Relaxed structures: NaBiS2

Films of NaBiS2 with (11-20) faces were cut to different thicknesses. Each has the bulk's composition, and bare surfaces. Indices refer to the conventional cell of the ordered crystal (R-3m). On the cubic axes of the simpler crystal in which Na and Bi aren't told apart, (11-20) is of the type {110}. The in-plane lattice was held at the bulk's, and all atoms relaxed.

The (11-20) surface of NaBiS2 (R-3m), 6.1 Å film, relaxed in PBEsol:
12
Lattice="7.1118 0.0078 0 -2.2726 6.5703 0 0 0 17.0438" pbc="T T F"
Na 3.556 0.004 6.594
S 1.054 1.679 6.591
Bi -1.136 3.285 6.614
S 3.786 4.899 6.591
Bi 0 0 8.522
S 4.86 1.755 8.522
Na 2.42 3.289 8.522
S -0.021 4.823 8.522
Na 3.556 0.004 10.449
Bi -1.136 3.285 10.43
S 1.054 1.679 10.452
S 3.786 4.899 10.452

The (11-20) surface of NaBiS2 (R-3m), 8.1 Å film, relaxed in PBEsol:
16
Lattice="7.1118 0.0078 0 -2.2726 6.5703 0 0 0 19.0657" pbc="T T F"
Na 3.556 0.004 6.56
S 1.114 1.607 6.569
S 3.725 4.971 6.569
Bi -1.136 3.285 6.657
Bi 0 0 8.254
S 4.832 1.714 8.318
S 0.007 4.864 8.318
Na 2.42 3.289 8.354
Na 3.556 0.004 10.711
S 1.143 1.579 10.747
S 3.696 4.999 10.747
Bi -1.136 3.285 10.812
Bi 0 0 12.408
S 4.861 1.686 12.496
Na 2.42 3.289 12.506
S -0.022 4.892 12.496
